Relaxed structures: SnSe2

A uniaxial stress strained SnSe2 along [11-20]. Positive strain is tensile. The atoms and the rest of the lattice relaxed, so that the only stress is the imposed one.

SnSe2 (R-3m), relaxed in HSE06+D3 (VASP):
{"group": "R-3m", "cell": {"a": 3.812, "c": 19.445}, "sites": [["Se", "6c", 0, 0, 0.2531], ["Sn", "3a", 0, 0, 0]]}

SnSe2 (R-3m), relaxed in vdW-DF-cx (SIESTA):
{"group": "R-3m", "cell": {"a": 3.882, "c": 18.889}, "sites": [["Se", "6c", 0, 0, 0.2481], ["Sn", "3a", 0, 0, 0]]}

SnSe2 (R-3m), +1% uniaxial strain along [11-20], relaxed in HSE06+D3 (VASP):
{"group": "C2/m", "cell": {"a": 6.587, "b": 3.85, "c": 6.811, "beta": 108.45}, "sites": [["Se", "4i", 0.2453, 0.5, 0.2407], ["Sn", "2a", 0, 0, 0]]}

SnSe2 (R-3m), +1% uniaxial strain along [11-20], relaxed in rev-vdW-DF2 (VASP):
{"group": "C2/m", "cell": {"a": 6.667, "b": 3.896, "c": 6.615, "beta": 109.3}, "sites": [["Se", "4i", 0.2499, 0.5, 0.2554], ["Sn", "2a", 0, 0, 0]]}

SnSe2 (R-3m), +1% uniaxial strain along [11-20], relaxed in r2SCAN+D3(BJ) (VASP):
{"group": "C2/m", "cell": {"a": 6.609, "b": 3.863, "c": 6.672, "beta": 108.98}, "sites": [["Se", "4i", 0.248, 0.5, 0.2484], ["Sn", "2a", 0, 0, 0]]}

SnSe2 (R-3m), +1% uniaxial strain along [11-20], relaxed in vdW-DF-cx (SIESTA):
{"group": "C2/m", "cell": {"a": 6.71, "b": 3.921, "c": 6.656, "beta": 109.35}, "sites": [["Se", "4i", 0.2499, 0, 0.7447], ["Sn", "2a", 0, 0, 0]]}

SnSe2 (R-3m), +2% uniaxial strain along [11-20], relaxed in HSE06+D3 (VASP):
{"group": "C2/m", "cell": {"a": 6.57, "b": 3.888, "c": 6.777, "beta": 108.02}, "sites": [["Se", "4i", 0.2433, 0.5, 0.2405], ["Sn", "2a", 0, 0, 0]]}

SnSe2 (R-3m), +2% uniaxial strain along [11-20], relaxed in rev-vdW-DF2 (VASP):
{"group": "C2/m", "cell": {"a": 6.651, "b": 3.935, "c": 6.571, "beta": 109.06}, "sites": [["Se", "4i", 0.2484, 0.5, 0.2559], ["Sn", "2a", 0, 0, 0]]}

SnSe2 (R-3m), +2% uniaxial strain along [11-20], relaxed in r2SCAN+D3(BJ) (VASP):
{"group": "C2/m", "cell": {"a": 6.593, "b": 3.901, "c": 6.639, "beta": 108.71}, "sites": [["Se", "4i", 0.2466, 0.5, 0.2485], ["Sn", "2a", 0, 0, 0]]}

SnSe2 (R-3m), +2% uniaxial strain along [11-20], relaxed in vdW-DF-cx (SIESTA):
{"group": "C2/m", "cell": {"a": 6.696, "b": 3.96, "c": 6.612, "beta": 109.29}, "sites": [["Se", "4i", 0.2493, 0.5, 0.2562], ["Sn", "2a", 0, 0, 0]]}

SnSe2 (R-3m), +3% uniaxial strain along [11-20], relaxed in HSE06+D3 (VASP):
{"group": "C2/m", "cell": {"a": 6.553, "b": 3.927, "c": 6.741, "beta": 107.59}, "sites": [["Se", "4i", 0.2415, 0.5, 0.2405], ["Sn", "2a", 0, 0, 0]]}

SnSe2 (R-3m), +3% uniaxial strain along [11-20], relaxed in rev-vdW-DF2 (VASP):
{"group": "C2/m", "cell": {"a": 6.635, "b": 3.973, "c": 6.525, "beta": 108.81}, "sites": [["Se", "4i", 0.2468, 0.5, 0.2566], ["Sn", "2a", 0, 0, 0]]}

SnSe2 (R-3m), +3% uniaxial strain along [11-20], relaxed in r2SCAN+D3(BJ) (VASP):
{"group": "C2/m", "cell": {"a": 6.577, "b": 3.939, "c": 6.605, "beta": 108.43}, "sites": [["Se", "4i", 0.2452, 0.5, 0.2486], ["Sn", "2a", 0, 0, 0]]}

SnSe2 (R-3m), +3% uniaxial strain along [11-20], relaxed in vdW-DF-cx (SIESTA):
{"group": "C2/m", "cell": {"a": 6.681, "b": 3.999, "c": 6.56, "beta": 109.14}, "sites": [["Se", "4i", 0.2482, 0.5, 0.2572], ["Sn", "2a", 0, 0, 0]]}

SnSe2 (R-3m), +3% uniaxial strain along [11-20], other dimensions held, relaxed in HSE06+D3 (VASP):
{"group": "C2/m", "cell": {"a": 6.603, "b": 3.927, "c": 6.844, "beta": 108.76}, "sites": [["Se", "4i", 0.2461, 0.5, 0.2379], ["Sn", "2a", 0, 0, 0]]}

SnSe2 (R-3m), +3% uniaxial strain along [11-20], other dimensions held, relaxed in rev-vdW-DF2 (VASP):
{"group": "C2/m", "cell": {"a": 6.682, "b": 3.973, "c": 6.657, "beta": 109.55}, "sites": [["Se", "4i", 0.25, 0, 0.7477], ["Sn", "2a", 0, 0, 0]]}

SnSe2 (R-3m), +3% uniaxial strain along [11-20], other dimensions held, relaxed in r2SCAN+D3(BJ) (VASP):
{"group": "C2/m", "cell": {"a": 6.624, "b": 3.939, "c": 6.705, "beta": 109.23}, "sites": [["Se", "4i", 0.2482, 0.5, 0.2457], ["Sn", "2a", 0, 0, 0]]}

SnSe2 (R-3m), +3% uniaxial strain along [11-20], other dimensions held, relaxed in vdW-DF-cx (SIESTA):
{"group": "C2/m", "cell": {"a": 6.724, "b": 3.999, "c": 6.683, "beta": 109.59}, "sites": [["Se", "4i", 0.2499, 0, 0.7472], ["Sn", "2a", 0, 0, 0]]}
